Cubic VRuGe2 from first principles

This crystal was built from WRuGe2 (Fm-3m; itself made from Nb2WRu by substitution) by replacing W by V.

Our DFT code relaxed the cell in PBEsol, with our DFT code's soft PAW datasets, plane waves to 420 eV, Gaussian smearing of 0.1 eV. A copy was also relaxed with the machine-learned potential MACE-MPA-0, r2SCAN (our DFT code) and LDA (GPAW).

Computing times, on virtual CPUs of a shared Intel Xeon (Granite Rapids) server
Method | k-points | One run
PBEsol (our DFT code) | 11×11×11 | 33 s on 1 CPU
LDA (GPAW) | 11×11×11 | not given
r2SCAN (our DFT code) | 11×11×11 | 86 s on 1 CPU
MACE-MPA-0 | n/a | under 1 s on 1 CPU
One run is the wall time to compute the 4-atom cell from scratch, at fixed geometry with those k-points, plus any analysis of its bands, orbitals and charges, which differs between methods.

The density of states is a broadened average over interpolated bands, and can be 20% or more from the value at the Fermi level itself. Bulk VRuGe2 was computed with parallel spins. At its relaxed geometry under PBEsol, the lower of two antiparallel starts ends about 160 meV per magnetic atom higher, and no other order was tried.

Formation energy (eV/atom): PBEsol gives −0.175, MACE-MPA-0 gives −0.091
Spin moment per atom (μB): PBEsol gives 0.63, r2SCAN gives 0.68, LDA gives 0.59
Volume per atom (Å³): PBEsol gives 13.93, MACE-MPA-0 gives 14.19, r2SCAN gives 14.22, LDA gives 13.59
Bulk modulus (GPa): PBEsol gives 183, MACE-MPA-0 gives 144, r2SCAN gives 173
Density of states at E_F (states/eV per atom): PBEsol gives 0.47, r2SCAN gives 0.30, LDA gives 0.58
Shear modulus (GPa): PBEsol gives 32, MACE-MPA-0 gives 19, r2SCAN gives 16

It has no band gap in PBEsol, and the states at the Fermi level are mainly V d, Ru d and Ge p.

At 0 K, PBEsol finds no imaginary vibration at the zone centre, though MACE-MPA-0 finds it unstable, with imaginary vibration in a supercell of 32 atoms (down to 68i cm⁻¹).

{"space_group": "Fm-3m (No. 225)", "abc_angstrom": [6.063, 6.063, 6.063], "angles": [90, 90, 90], "sites": [["Ge", "8c", 0.25, 0.25, 0.25], ["Ru", "4b", 0, 0, 0.5], ["V", "4a", 0, 0, 0]]}